Monoclinic CuIrCl6 from first principles

The starting structure is a calculated one from the Alexandria database (agm005747464).

How was it computed?
rev-vdW-DF2: plane-wave DFT (VASP), gave the structure

Computing times, on virtual CPUs of a shared AMD EPYC server
Method | k-points | One run
rev-vdW-DF2 (VASP) | 8×8×7 | not given
r2SCAN+D3(BJ) (VASP) | 8×8×7 | not given
PBEsol+DMFT (w2dynamics) | 6×6×6 | 12 min on 8 CPUs
One run is the wall time to compute the 8-atom cell from scratch, at fixed geometry with those k-points, plus any analysis of its bands, orbitals and charges, which differs between methods. DMFT's k-points and times are for primitive cells, which can have fewer atoms, and one run covers its bands and all the iterations of its loop.

The density of states is a broadened average over interpolated bands, and can be 20% or more from the value at the Fermi level itself.

Where are the atoms?
The crystal is monoclinic (C2/m). Its primitive cell in POSCAR format:
CuIrCl6
1.0
3.1098 -4.9886 0.1137
3.1098 4.9886 0.1137
-2.6804 0 5.5763
Cl Cu Ir
6 1 1
Direct
0.284 0.284 0.7271
0.716 0.716 0.2729
0.084 0.401 0.247
0.916 0.599 0.753
0.599 0.916 0.753
0.401 0.084 0.247
0 0 0
0.5 0.5 0.5

What does the calculation predict?
Property | rev-vdW-DF2
Formation energy (eV/atom) | −0.574
Volume per atom (Å³) | 22.01
Density of states at E_F (states/eV per atom) | 1.07

It has no band gap in rev-vdW-DF2, and the states at the Fermi level are mainly Cl p and Ir d. The hybrid HSE06+D3(BJ) in the program VASP has no result, as it failed a test of convergence. Dynamical mean-field theory (PBEsol+DMFT in w2dynamics; U = 9.4 eV and J = 0.98 eV on Cu d; a static U of 4 eV on Cl p) describes the paramagnet at 600 K. Such results depend on U and J, and some true Mott insulators stay metals. The paramagnet is a Fermi liquid. It has a mass enhancement of 1.0 and no large unscreened d moment.